Monoclinic Ba3Rh6Zn2Cd from first principles

Ba3Rh6Zn2Cd was derived from BaRh2Zn (R-3m) by replacing 33.3% of the Zn by Cd in an ordered pattern.

We optimised the atoms and lattice with plane-wave r2SCAN in our DFT code, keeping the symmetry. For comparison we relaxed it with the hybrid HSE06 (our DFT code), PBEsol (our DFT code) and the machine-learned potential PET-OMat-S.

Computing times, on virtual CPUs of a shared AMD EPYC server
Method | k-points | One run
r2SCAN (our DFT code) | 6×6×6 | 2.3 min on 2 CPUs
PBEsol (our DFT code) | 6×6×6 | 2.9 min on 1 CPU
r2SCAN+SOC (our DFT code) | 6×6×6 | 2.9 min on 8 CPUs
MS-PBEl (VASP) | 6×6×6 | not given
HSE06 (our DFT code) | 6×6×6 | 61 s on 16 CPUs
HISS (our DFT code) | 6×6×6 | 83 s on 16 CPUs
PET-OMat-S | n/a | under 1 s on 1 CPU
One run is the wall time to compute the 12-atom cell from scratch, at fixed geometry with those k-points, plus any analysis of its bands, orbitals and charges, which differs between methods.

HSE06 tends to make a metal's bands too wide and its moments too large, so a GGA is often nearer to measurement. The density of states is a broadened average over interpolated bands, and can be 20% or more from the value at the Fermi level itself.

The crystal is monoclinic (C2/m). Its primitive cell in POSCAR format:
Ba3Rh6Zn2Cd
1.0
-2.257 1.3031 5.4692
4.5235 -2.6116 5.4743
0.0006 7.8305 -0.0026
Cd Zn Rh Ba
1 2 6 3
Direct
0 0.5 0
0.3334 0.1666 0.3333
0.6666 0.8334 0.6667
0.6799 0.8485 0.339
0.0189 0.5096 0.661
0.3586 0.1705 0
0.9811 0.4904 0.339
0.3201 0.1515 0.661
0.6414 0.8295 0
0 0 0
0.3308 0.6692 0.3384
0.6692 0.3308 0.6616

Property | r2SCAN | HSE06 | PBEsol | PET-OMat-S
Formation energy (eV/atom) | −0.307 | −0.364 | −0.202 | −0.221
Volume per atom (Å³) | 24.21 | 24.15 | 23.57 | 25.19
Bulk modulus (GPa) | n/a | n/a | 77 | 61
Density of states within 0.4 eV of E_F (states/eV per atom) | 0.68 | 0.35 | 0.75 | n/a
Shear modulus (GPa) | n/a | n/a | 30 | 21
Debye temperature from elasticity (K) | n/a | n/a | 233 | 199

It has no band gap in r2SCAN, and the states at the Fermi level are mainly Rh d. It has none in HSE06 or HISS either.

At 0 K, r2SCAN finds no imaginary vibration at the zone centre. Its r2SCAN energy of mixing from BaRh2Zn and BaRh2Cd in the R-3m structure is +8 meV/atom.